Relaxed structures: VW2Si6

Films of VW2Si6 were cut with (001), (010) or (110) faces. Each has the bulk's composition, and bare surfaces. Indices refer to the conventional cell of the ordered crystal (Immm). On the tetragonal axes of the simpler crystal in which V and W aren't told apart, (001) is of the type {100}, (010) is of the type {001} and (110) is of the type {101}. The in-plane lattice was held at the bulk's, and all atoms relaxed.

The (110) surface of VW2Si6 (Immm), 8.8 Å film, relaxed in PBEsol (GPAW):
27
Lattice="6.3596 0 0 -0.768 6.3131 0 0 0 20.8836" pbc="T T F"
Si 4.829 0.657 6.633
Si 2.441 2.756 6.591
Si 0.069 4.873 6.633
V 0.828 0.935 7.533
W 4.804 3.037 7.562
W 2.434 5.136 7.562
Si 3.137 1.209 8.441
Si 0.822 3.26 8.441
Si 4.808 5.428 8.431
Si 5.596 1.501 9.447
Si 0.814 5.736 9.447
Si 3.173 3.583 9.455
V 1.594 1.8 10.442
W 5.574 3.908 10.442
W 3.206 6.005 10.442
Si 0.015 0.017 11.429
Si 3.953 2.1 11.436
Si 1.607 4.177 11.436
Si 2.367 0.34 12.442
Si 0.052 2.391 12.442
Si 3.972 4.485 12.453
W 4.744 0.564 13.322
W -0.014 4.778 13.322
V 2.361 2.666 13.351
Si 0.748 0.844 14.293
Si 4.72 2.943 14.25
Si 2.352 5.041 14.25
